Relaxed structures: ScPtAu

The amount of Ti in ScPtAu was varied, by putting it in place of one Sc atom in cells of 27 and 15 atoms. In each cell the atoms and the lattice relaxed.

ScPtAu (I4mm), relaxed in PBEsol:
{"group": "I4mm", "cell": {"a": 3.442, "c": 8.726}, "sites": [["Au", "2a", 0, 0, 0.327], ["Pt", "2a", 0, 0, 0.6502], ["Sc", "2a", 0, 0, 0.9986]]}

ScPtAu (I4mm), relaxed in r2SCAN+D3(BJ):
{"group": "I4mm", "cell": {"a": 3.45, "c": 8.751}, "sites": [["Au", "2a", 0, 0, 0.3274], ["Pt", "2a", 0, 0, 0.6496], ["Sc", "2a", 0, 0, 0.9989]]}

ScPtAu (I4mm), relaxed in HSE06:
{"group": "I4mm", "cell": {"a": 3.471, "c": 8.819}, "sites": [["Au", "2a", 0, 0, 0.3275], ["Pt", "2a", 0, 0, 0.6487], ["Sc", "2a", 0, 0, 0.9998]]}

Ti substituting for Sc in ScPtAu (I4mm), 11.1% Ti, relaxed in r2SCAN:
{"group": "I4mm", "cell": {"a": 10.38, "c": 8.776}, "sites": [["Au", "2a", 0, 0, 0.6648], ["Au", "8c", 0.1668, 0.1668, 0.1731], ["Au", "8d", 0, 0.3324, 0.6731], ["Pt", "2a", 0, 0, 0.3444], ["Pt", "8c", 0.159, 0.159, 0.854], ["Pt", "8d", 0, 0.3332, 0.3511], ["Sc", "8c", 0.1675, 0.1675, 0.4989], ["Sc", "8d", 0, 0.3333, 0.0021], ["Ti", "2a", 0, 0, 0.9982]]}

Ti substituting for Sc in ScPtAu (I4mm), 11.1% Ti, relaxed in PBEsol:
{"group": "I4mm", "cell": {"a": 10.29, "c": 8.706}, "sites": [["Au", "2a", 0, 0, 0.6658], ["Au", "8c", 0.1664, 0.1664, 0.1732], ["Au", "8d", 0, 0.3326, 0.6735], ["Pt", "2a", 0, 0, 0.3444], ["Pt", "8c", 0.1597, 0.1597, 0.8527], ["Pt", "8d", 0, 0.3332, 0.3499], ["Sc", "8c", 0.1675, 0.1675, 0.4999], ["Sc", "8d", 0, 0.3334, 0.0026], ["Ti", "2a", 0, 0, 0.9991]]}

Ti substituting for Sc in ScPtAu (I4mm), 11.1% Ti, relaxed in r2SCAN+D3(BJ):
{"group": "I4mm", "cell": {"a": 10.311, "c": 8.732}, "sites": [["Au", "2a", 0, 0, 0.6653], ["Au", "8c", 0.1668, 0.1668, 0.1731], ["Au", "8d", 0, 0.3325, 0.6731], ["Pt", "2a", 0, 0, 0.3444], ["Pt", "8c", 0.1597, 0.1597, 0.8534], ["Pt", "8d", 0, 0.3333, 0.3506], ["Sc", "8c", 0.1674, 0.1674, 0.4995], ["Sc", "8d", 0, 0.3333, 0.0024], ["Ti", "2a", 0, 0, 0.9988]]}

Ti substituting for Sc in ScPtAu (I4mm), 11.1% Ti, relaxed in HSE06:
{"group": "I4mm", "cell": {"a": 10.357, "c": 8.816}, "sites": [["Au", "2a", 0, 0, 0.665], ["Au", "8c", 0.1663, 0.1663, 0.1728], ["Au", "8d", 0, 0.3322, 0.673], ["Pt", "2a", 0, 0, 0.346], ["Pt", "8c", 0.1589, 0.1589, 0.8546], ["Pt", "8d", 0, 0.3334, 0.3515], ["Sc", "8c", 0.1675, 0.1675, 0.4985], ["Sc", "8d", 0, 0.333, 0.0018], ["Ti", "2a", 0, 0, 0.9974]]}

Ti substituting for Sc in ScPtAu (I4mm), 20% Ti, relaxed in r2SCAN:
{"group": "I4", "cell": {"a": 7.721, "c": 8.742}, "sites": [["Au", "2a", 0, 0, 0.6686], ["Au", "8c", 0.0948, 0.2949, 0.1728], ["Pt", "2a", 0, 0, 0.3503], ["Pt", "8c", 0.0926, 0.2889, 0.8525], ["Sc", "8c", 0.098, 0.2999, 0.5011], ["Ti", "2a", 0, 0, 0.9962]]}

Ti substituting for Sc in ScPtAu (I4mm), 20% Ti, relaxed in PBEsol:
{"group": "I4", "cell": {"a": 7.657, "c": 8.672}, "sites": [["Au", "2a", 0, 0, 0.6689], ["Au", "8c", 0.095, 0.2947, 0.1731], ["Pt", "2a", 0, 0, 0.3495], ["Pt", "8c", 0.0931, 0.2894, 0.8513], ["Sc", "8c", 0.0979, 0.2999, 0.5018], ["Ti", "2a", 0, 0, 0.9975]]}

Ti substituting for Sc in ScPtAu (I4mm), 20% Ti, relaxed in r2SCAN+D3(BJ):
{"group": "I4", "cell": {"a": 7.67, "c": 8.697}, "sites": [["Au", "2a", 0, 0, 0.6688], ["Au", "8c", 0.095, 0.2951, 0.1728], ["Pt", "2a", 0, 0, 0.3498], ["Pt", "8c", 0.0931, 0.2897, 0.8519], ["Sc", "8c", 0.098, 0.2999, 0.5015], ["Ti", "2a", 0, 0, 0.997]]}

Ti substituting for Sc in ScPtAu (I4mm), 20% Ti, relaxed in HSE06:
{"group": "I4", "cell": {"a": 7.701, "c": 8.782}, "sites": [["Au", "2a", 0, 0, 0.6685], ["Au", "8c", 0.0949, 0.2943, 0.1725], ["Pt", "2a", 0, 0, 0.3513], ["Pt", "8c", 0.0926, 0.2884, 0.8531], ["Sc", "8c", 0.0978, 0.2997, 0.5008], ["Ti", "2a", 0, 0, 0.9953]]}
